Relaxed structures: GeSe

Biaxial strain was applied to a sheet of GeSe in its plane. Positive strain is tensile. Only the atoms relaxed in the strained cells.

A sheet of GeSe, +1.5% biaxial strain in its plane, relaxed in PBE (VASP):
4
Lattice="4.0356 0 0 0 4.346 0 0 0 15.7573" pbc="T T F"
Se 1.009 2.126 6.598
Ge 3.027 3.879 6.658
Ge 1.009 1.706 9.099
Se 3.027 4.299 9.159

A sheet of GeSe, +3% biaxial strain in its plane, relaxed in PBE (VASP):
4
Lattice="4.0952 0 0 0 4.4102 0 0 0 15.7573" pbc="T T F"
Se 1.024 2.179 6.617
Ge 3.071 3.915 6.652
Ge 1.024 1.71 9.105
Se 3.071 4.384 9.14

A sheet of GeSe, +6% biaxial strain in its plane, relaxed in PBE (VASP):
4
Lattice="4.2145 0 0 0 4.5387 0 0 0 15.7573" pbc="T T F"
Ge 3.161 3.985 6.646
Se 1.054 2.286 6.653
Se 3.161 0.017 9.104
Ge 1.054 1.716 9.111
